Relaxed structures: W3SiGe5

Shear strain was applied to W3SiGe5 between [001] and [010]. The strain is the decrease of the right angle between them, in hundredths of a radian. Indices refer to the conventional cell of the ordered crystal (C2). On the hexagonal axes of the simpler crystal in which Ge and Si aren't told apart, [001] is of the type <0001> and [010] is of the type <10-10>. Only the atoms relaxed in the strained cells.

W3SiGe5 (C2), relaxed in r2SCAN+D3(BJ) (our DFT code):
{"group": "C2", "cell": {"a": 4.74, "b": 8.224, "c": 6.723, "beta": 90.24}, "sites": [["Ge", "2a", 0, 0.8354, 0], ["Ge", "4c", 0.2468, 0.0844, 0.6712], ["Ge", "4c", 0.2488, 0.9171, 0.3348], ["Si", "2a", 0, 0.1671, 0], ["W", "2a", 0, 0.499, 0], ["W", "4c", 0.2469, 0.2478, 0.33]]}

W3SiGe5 (C2), relaxed in HISS+SOC (our DFT code):
{"group": "C2", "cell": {"a": 4.719, "b": 8.21, "c": 6.694, "beta": 90.34}, "sites": [["Ge", "2a", 0, 0.8354, 0], ["Ge", "4c", 0.2458, 0.0843, 0.671], ["Ge", "4c", 0.2488, 0.9171, 0.3345], ["Si", "2a", 0, 0.1662, 0], ["W", "2a", 0, 0.4992, 0], ["W", "4c", 0.2475, 0.2482, 0.3306]]}

W3SiGe5 (C2), +1.8% shear strain between [001] and [010], relaxed in r2SCAN (our DFT code):
9
Lattice="0.0271 4.1353 -2.3829 0.0201 0.0002 4.7657 6.7468 0.0608 0.0014" pbc="T T T"
W 6.737 2.105 -1.175
Ge 2.267 3.465 -1.193
Si 4.507 1.424 -0.007
W 4.536 4.167 0.003
Ge 6.723 0.763 1.181
W 2.295 2.072 1.176
Ge 0.049 3.454 1.2
Ge 4.536 2.816 2.377
Ge 2.299 0.716 3.593

W3SiGe5 (C2), +1.8% shear strain between [001] and [010], relaxed in PBEsol (our DFT code):
9
Lattice="0.0275 4.1205 -2.3754 0.0193 0.0002 4.7509 6.7357 0.0606 0.0003" pbc="T T T"
W 6.728 2.1 -1.172
Ge 2.263 3.451 -1.188
Si 4.5 1.419 -0.008
W 4.529 4.153 0.001
Ge 6.714 0.762 1.179
W 2.29 2.064 1.173
Ge 0.048 3.442 1.196
Ge 4.528 2.804 2.368
Ge 2.293 0.712 3.579

W3SiGe5 (C2), +1.8% shear strain between [001] and [010], relaxed in r2SCAN+D3(BJ) (our DFT code):
9
Lattice="0.0272 4.1118 -2.3698 0.0196 0.0002 4.7396 6.724 0.0605 0.0009" pbc="T T T"
W 6.715 2.095 -1.17
Ge 2.259 3.445 -1.186
Si 4.492 1.414 -0.007
W 4.521 4.144 0.002
Ge 6.702 0.758 1.174
W 2.287 2.061 1.17
Ge 0.048 3.435 1.194
Ge 4.52 2.799 2.363
Ge 2.29 0.71 3.573

W3SiGe5 (C2), +1.8% shear strain between [001] and [010], relaxed in HISS+SOC (our DFT code):
9
Lattice="0.0248 4.1047 -2.3595 0.0241 0.0002 4.7191 6.6937 0.0604 0.0074" pbc="T T T"
W 6.688 2.093 -1.161
Ge 2.251 3.441 -1.18
Si 4.471 1.405 -0.004
W 4.499 4.138 0.01
Ge 6.673 0.755 1.17
W 2.276 2.062 1.17
Ge 0.047 3.429 1.188
Ge 4.503 2.794 2.358
Ge 2.281 0.708 3.565

W3SiGe5 (C2), +3.6% shear strain between [001] and [010], relaxed in r2SCAN (our DFT code):
9
Lattice="0.0642 4.1352 -2.3829 0.0201 0.0003 4.7657 6.7468 0.1217 0.0014" pbc="T T T"
W 6.754 2.162 -1.175
Ge 2.3 3.481 -1.189
Si 4.517 1.464 -0.015
W 4.574 4.208 0.006
Ge 6.727 0.828 1.184
W 2.316 2.096 1.175
Ge 0.082 3.459 1.204
Ge 4.563 2.857 2.37
Ge 2.303 0.732 3.596

W3SiGe5 (C2), +3.6% shear strain between [001] and [010], relaxed in PBEsol (our DFT code):
9
Lattice="0.0645 4.1204 -2.3754 0.0193 0.0003 4.7509 6.7357 0.1212 0.0003" pbc="T T T"
W 6.745 2.159 -1.172
Ge 2.296 3.465 -1.184
Si 4.509 1.459 -0.017
W 4.567 4.194 0.002
Ge 6.718 0.827 1.183
W 2.31 2.086 1.173
Ge 0.081 3.448 1.2
Ge 4.555 2.845 2.36
Ge 2.297 0.727 3.583

W3SiGe5 (C2), +3.6% shear strain between [001] and [010], relaxed in r2SCAN+D3(BJ) (our DFT code):
9
Lattice="0.0642 4.1118 -2.3698 0.0196 0.0003 4.7396 6.724 0.121 0.0009" pbc="T T T"
W 6.732 2.153 -1.17
Ge 2.292 3.46 -1.182
Si 4.502 1.454 -0.015
W 4.559 4.185 0.004
Ge 6.706 0.823 1.177
W 2.307 2.084 1.169
Ge 0.08 3.44 1.198
Ge 4.547 2.84 2.356
Ge 2.294 0.726 3.577

W3SiGe5 (C2), +3.6% shear strain between [001] and [010], relaxed in HISS+SOC (our DFT code):
9
Lattice="0.0616 4.1046 -2.3595 0.0241 0.0003 4.7191 6.6937 0.1208 0.0074" pbc="T T T"
Ge 2.284 3.458 -1.178
Si 4.48 1.445 -0.012
W 4.536 4.178 0.014
Ge 6.676 0.819 1.174
W 2.295 2.085 1.169
Ge 0.08 3.436 1.191
Ge 4.531 2.834 2.352
Ge 2.285 0.722 3.568
W 6.731 2.15 3.558

W3SiGe5 (C2), +5.4% shear strain between [001] and [010], relaxed in r2SCAN (our DFT code):
9
Lattice="0.1014 4.1351 -2.3828 0.0201 0.0005 4.7657 6.7468 0.1825 0.0014" pbc="T T T"
Ge 2.334 3.496 -1.185
Si 4.526 1.503 -0.023
W 4.612 4.249 0.008
Ge 6.73 0.892 1.187
W 2.337 2.119 1.175
Ge 0.114 3.464 1.207
Ge 4.59 2.898 2.363
Ge 2.307 0.748 3.599
W 6.79 2.221 3.591

W3SiGe5 (C2), +5.4% shear strain between [001] and [010], relaxed in PBEsol (our DFT code):
9
Lattice="0.1016 4.1203 -2.3754 0.0193 0.0005 4.7509 6.7357 0.1819 0.0003" pbc="T T T"
W 6.761 2.218 -1.171
Ge 2.33 3.479 -1.179
Si 4.519 1.499 -0.026
W 4.605 4.235 0.003
Ge 6.721 0.893 1.186
W 2.331 2.108 1.174
Ge 0.114 3.454 1.203
Ge 4.582 2.886 2.352
Ge 2.3 0.741 3.586

W3SiGe5 (C2), +5.4% shear strain between [001] and [010], relaxed in SG4 (VASP):
9
Lattice="0.1018 4.1163 -2.3734 0.019 0.0005 4.7468 6.7372 0.1817 -0.0001" pbc="T T T"
W 6.763 2.217 -1.171
Ge 2.329 3.476 -1.179
Si 4.52 1.496 -0.026
W 4.606 4.231 0.002
Ge 6.724 0.891 1.184
W 2.332 2.106 1.173
Ge 0.113 3.452 1.204
Ge 4.583 2.884 2.35
Ge 2.301 0.739 3.584

W3SiGe5 (C2), +5.4% shear strain between [001] and [010], relaxed in r2SCAN+D3(BJ) (our DFT code):
9
Lattice="0.1012 4.1117 -2.3698 0.0196 0.0005 4.7396 6.724 0.1815 0.0009" pbc="T T T"
Ge 2.325 3.475 -1.179
Si 4.512 1.494 -0.023
W 4.597 4.226 0.005
Ge 6.709 0.887 1.18
W 2.328 2.107 1.169
Ge 0.113 3.446 1.202
Ge 4.574 2.881 2.349
Ge 2.298 0.741 3.58
W 6.768 2.211 3.57

W3SiGe5 (C2), +5.4% shear strain between [001] and [010], relaxed in HISS+SOC (our DFT code):
9
Lattice="0.0985 4.1045 -2.3594 0.0241 0.0005 4.7191 6.6937 0.1812 0.0074" pbc="T T T"
Ge 2.316 3.473 -1.175
Si 4.489 1.485 -0.02
W 4.573 4.218 0.018
Ge 6.679 0.884 1.177
W 2.318 2.108 1.168
Ge 0.112 3.442 1.194
Ge 4.559 2.875 2.345
Ge 2.289 0.738 3.571
W 6.746 2.208 3.557
